Computed properties of Au2SiO3 (P21/m)

This crystal was derived from Ag2CO3 (P21/m) by replacing Ag by Au, then replacing C by Si.

The geometry is from rev-vdW-DF2 (VASP, 520 eV cutoff) under symmetry constraints. Single-point runs followed with G0W0@HSE06 (VASP) and r2SCAN+D3(BJ) (GPAW).

Computing times, on virtual CPUs of a shared Intel Xeon server
Method | k-points | One run
rev-vdW-DF2 (VASP) | 10×3×5 | not given
r2SCAN+D3(BJ) (GPAW) | 10×3×5 | 9.1 min on 8 CPUs
HSE06+D3(BJ) (VASP) | 6×2×3 | not given
G0W0@HSE06 (VASP) | 5×1×3 | not given
evGW0@PBEsol (VASP) | 5×1×3 | not given
G0W0+BSE (VASP) | 11×3×5 | not given
One run is the wall time to compute the 12-atom cell from scratch, at fixed geometry with those k-points, plus any analysis of its bands, orbitals and charges, which differs between methods. The time of a method with +BSE in its name includes its semilocal bands and screening, but not the run whose gap it borrows.

An atom moved by 1.5 Å as the cell relaxed, so its bonds may not be those that it was built with. The cell's proportions changed by 97% as it relaxed. The relaxed crystal lies within 0.1 Å of the higher symmetry Cmcm. In a test of crystals so near a higher symmetry, about one in twenty had stopped over 1 meV per atom short of its minimum. The G0W0@HSE06 k-mesh misses a band edge, which was reached by a step of 0.20 eV along the rev-vdW-DF2 bands.

Property | Method and value
Band gap (eV) | rev-vdW-DF2 gives 1.25, G0W0@HSE06 gives 2.86, r2SCAN+D3(BJ) gives 1.44
Formation energy (eV/atom) | rev-vdW-DF2 gives −1.271
Volume per atom (Å³) | rev-vdW-DF2 gives 14.49
Harmonic-mean electron mass (m_e) | rev-vdW-DF2 gives 1.068, r2SCAN+D3(BJ) gives 1.200

In rev-vdW-DF2 the gap is indirect; the valence edge is mainly O p and Au d; the conduction edge is mainly Au d and O p. The self-consistent evGW0@PBEsol in the program VASP gives a band gap of 2.54 eV. Excitons were added by the Bethe-Salpeter equation (G0W0+BSE, in VASP), on r2SCAN bands moved rigidly to the gap of G0W0@HSE06. In tests, such excitons' binding energies lay 10 to 90% above those of published calculations. The ions are held still. In a polar crystal their screening weakens the real binding, at times severalfold if it is well under 1 eV. Too narrow a borrowed gap puts the excitons too low by as much, and an index too high. In G0W0+BSE, the lowest direct exciton's binding energy is 0.72 eV and the lowest bright exciton's energy is 2.31 eV. The binding energy counts from the smallest direct gap, and that exciton is dark or weak.

data_Au2SiO3
_symmetry_space_group_name_H-M 'P21/m'
_symmetry_Int_Tables_number 11
_cell_length_a 3.008
_cell_length_b 12.276
_cell_length_c 4.942
_cell_angle_alpha 90
_cell_angle_beta 107.61
_cell_angle_gamma 90
loop_
_atom_site_label
_atom_site_fract_x
_atom_site_fract_y
_atom_site_fract_z
Si1 0.0404 0.25 0.584
O1 0.3776 0.75 0.2509
O2 0.0504 0.6363 0.5985
Au1 0.3298 0.0553 0.1606